Monoclinic Li2GaAlSe2S2 from first principles

This crystal was derived from Li2InAlSe4 (I-42m) by replacing 50% of the Se by S in an ordered pattern, then replacing In by Ga.

We optimised the atoms and lattice with plane-wave HSE06, keeping the symmetry. For comparison we relaxed it with r2SCAN, the machine-learned potential MACE-MPA-0 and the hybrid r2SCAN0.

Computing times, on virtual CPUs of a shared Intel Xeon server
Method | k-points | One run
HSE06 | 3×3×3 | 2.9 min on 1 CPU
r2SCAN | 7×7×7 | 3 min on 2 CPUs
r2SCAN0 | 3×3×3 | 3.6 min on 1 CPU
MACE-MPA-0 | n/a | under 1 s on 1 CPU
One run is the wall time to compute the 8-atom cell from scratch, at fixed geometry with those k-points, plus any analysis of its bands, orbitals and charges, which differs between methods. Semilocal runs correct the energies, forces and stresses of HSE06 and r2SCAN0 for a coarse k-mesh, and a single run's time leaves them out.

The formation energy's elemental references include the S8 molecule. r2SCAN0 is a global hybrid on r2SCAN. r2SCAN0 typically makes a semiconductor's gap 0.7 eV too wide. The HSE06 k-mesh is coarse, which can put its gap about 0.05 eV off.

The crystal is monoclinic (C2). Its primitive cell in POSCAR format:
Li2GaAlSe2S2
1.0
-2.6909 2.6769 5.8869
2.6909 -2.6818 5.89
2.6909 2.6818 -5.89
Li Al S Se Ga
2 1 2 2 1
Direct
0.2228 0.7489 0.4718
0.7772 0.249 0.5261
0.5 0.5117 0.0117
0.1387 0.6343 0.9997
0.8613 0.8609 0.4956
0.3747 0.3743 0.5045
0.6253 0.1298 0.9996
0 0.9911 0.9911

Li has 2 S at 2.41 and 2 Se at 2.51 Å; Al has 2 S at 2.27 and 2 Se at 2.41 Å; Ga has 2 S at 2.31 and 2 Se at 2.42 Å.

At 0 K, HSE06 finds no imaginary vibration at the zone centre.

Property | Method and value
Band gap (eV) | HSE06 gives 3.18, r2SCAN gives 2.61, r2SCAN0 gives 4.23
Formation energy (eV/atom) | HSE06 gives −1.194, r2SCAN gives −1.233, MACE-MPA-0 gives −1.060
Volume per atom (Å³) | HSE06 gives 21.23, r2SCAN gives 21.20, MACE-MPA-0 gives 21.71, r2SCAN0 gives 20.97
Bulk modulus (GPa) | MACE-MPA-0 gives 41
Harmonic-mean electron mass (m_e) | r2SCAN gives 0.269
Shear modulus (GPa) | MACE-MPA-0 gives 20